Relaxed structures: BeP

In BeP, every Be atom was replaced by Mg or Ba. Each began in the structure of BeP, and the atoms and the lattice relaxed within its symmetry.

BeP (C2/m), relaxed in r2SCAN (VASP):
{"group": "C2/m", "cell": {"a": 4.988, "b": 5.502, "c": 4.993, "beta": 119.55}, "sites": [["Be", "4g", 0, 0.2133, 0], ["P", "4i", 0.1725, 0, 0.7432]]}

BeP (C2/m), relaxed in PBEsol (VASP):
{"group": "C2/m", "cell": {"a": 4.893, "b": 5.513, "c": 4.955, "beta": 119.3}, "sites": [["Be", "4g", 0, 0.2087, 0], ["P", "4i", 0.1809, 0, 0.7438]]}

BeP (C2/m), relaxed in AM05 (Quantum ESPRESSO):
{"group": "C2/m", "cell": {"a": 4.894, "b": 5.524, "c": 4.966, "beta": 119.41}, "sites": [["Be", "4g", 0, 0.2087, 0], ["P", "4i", 0.1811, 0, 0.7441]]}

BeP (C2/m), relaxed in B1WC (VASP):
{"group": "C2/m", "cell": {"a": 4.911, "b": 5.481, "c": 4.949, "beta": 119.39}, "sites": [["Be", "4g", 0, 0.2102, 0], ["P", "4i", 0.1779, 0, 0.7427]]}

MgP (I4/mmm), relaxed in r2SCAN (VASP):
{"group": "I4/mmm", "cell": {"a": 4.56, "c": 9.257}, "sites": [["Mg", "4d", 0, 0.5, 0.25], ["P", "4e", 0, 0, 0.1192]]}

MgP (I4/mmm), relaxed in PBEsol (VASP):
{"group": "I4/mmm", "cell": {"a": 4.57, "c": 9.228}, "sites": [["Mg", "4d", 0, 0.5, 0.25], ["P", "4e", 0, 0, 0.3803]]}

MgP (I4/mmm), relaxed in B1WC (VASP):
{"group": "I4/mmm", "cell": {"a": 4.555, "c": 9.2}, "sites": [["Mg", "4d", 0, 0.5, 0.25], ["P", "4e", 0, 0, 0.3807]]}

BaP (Immm), relaxed in r2SCAN (VASP):
{"group": "Immm", "cell": {"a": 4.806, "b": 7.073, "c": 8.292}, "sites": [["Ba", "4i", 0, 0, 0.2324], ["P", "4h", 0, 0.3421, 0.5]]}

BaP (Immm), relaxed in PBEsol (VASP):
{"group": "Immm", "cell": {"a": 4.722, "b": 7.011, "c": 8.155}, "sites": [["Ba", "4i", 0, 0, 0.233], ["P", "4h", 0, 0.341, 0.5]]}

BaP (Immm), relaxed in AM05 (Quantum ESPRESSO):
{"group": "Immm", "cell": {"a": 4.756, "b": 7.032, "c": 8.219}, "sites": [["Ba", "4i", 0, 0, 0.2316], ["P", "4h", 0, 0.3412, 0.5]]}

BaP (Immm), relaxed in B1WC (VASP):
{"group": "Immm", "cell": {"a": 4.721, "b": 7.011, "c": 8.166}, "sites": [["Ba", "4i", 0, 0, 0.2329], ["P", "4h", 0, 0.3414, 0.5]]}
